Relaxed structures: CoNiAlAs

Films of CoNiAlAs with (010) faces were cut to different thicknesses. Each has the bulk's composition, and bare surfaces. Indices refer to the conventional cell of the ordered crystal (Pmc21). The in-plane lattice was held at the bulk's, and all atoms relaxed.

The (010) surface of CoNiAlAs (Pmc21), 5.7 Å film, relaxed in LDA (VASP):
8
Lattice="5.1847 0 0 0 3.386 0 0 0 17.9711" pbc="T T F"
Ni 2.691 0 6.755
Al 4.26 1.693 7.032
As 0.897 0 8.075
Co 2.521 1.693 8.649
Co 5.114 1.693 9.322
As 3.49 0 9.896
Al 1.667 1.693 10.939
Ni 0.099 0 11.216

The (010) surface of CoNiAlAs (Pmc21), 11.4 Å film, relaxed in LDA (VASP):
16
Lattice="5.1847 0 0 0 3.386 0 0 0 23.6704" pbc="T T F"
Ni 2.704 0 6.744
Al 4.277 1.693 7.013
As 0.936 0 8.103
Co 2.566 1.693 8.659
Co 5.1 1.693 9.306
As 3.525 0 9.943
Al 1.61 1.693 10.905
Ni 0.022 0 11.477
Ni 2.615 0 12.194
Al 4.202 1.693 12.766
As 0.933 0 13.727
Co 2.507 1.693 14.365
Co 5.158 1.693 15.012
As 3.528 0 15.567
Al 1.684 1.693 16.658
Ni 0.111 0 16.926

The (010) surface of CoNiAlAs (Pmc21), 17.1 Å film, relaxed in LDA (VASP):
24
Lattice="5.1847 0 0 0 3.386 0 0 0 29.3696" pbc="T T F"
Ni 2.711 0 6.744
Al 4.284 1.693 7.013
As 0.947 0 8.107
Co 2.575 1.693 8.661
Co 5.107 1.693 9.302
As 3.531 0 9.951
Al 1.615 1.693 10.909
Ni 0.034 0 11.473
Ni 2.616 0 12.196
Al 4.207 1.693 12.753
As 0.949 0 13.748
Co 2.532 1.693 14.377
Co 5.124 1.693 14.993
As 3.541 0 15.622
Al 1.615 1.693 16.617
Ni 0.024 0 17.174
Ni 2.627 0 17.897
Al 4.207 1.693 18.46
As 0.939 0 19.418
Co 2.515 1.693 20.068
Co 5.167 1.693 20.709
As 3.54 0 21.262
Al 1.692 1.693 22.357
Ni 0.119 0 22.626
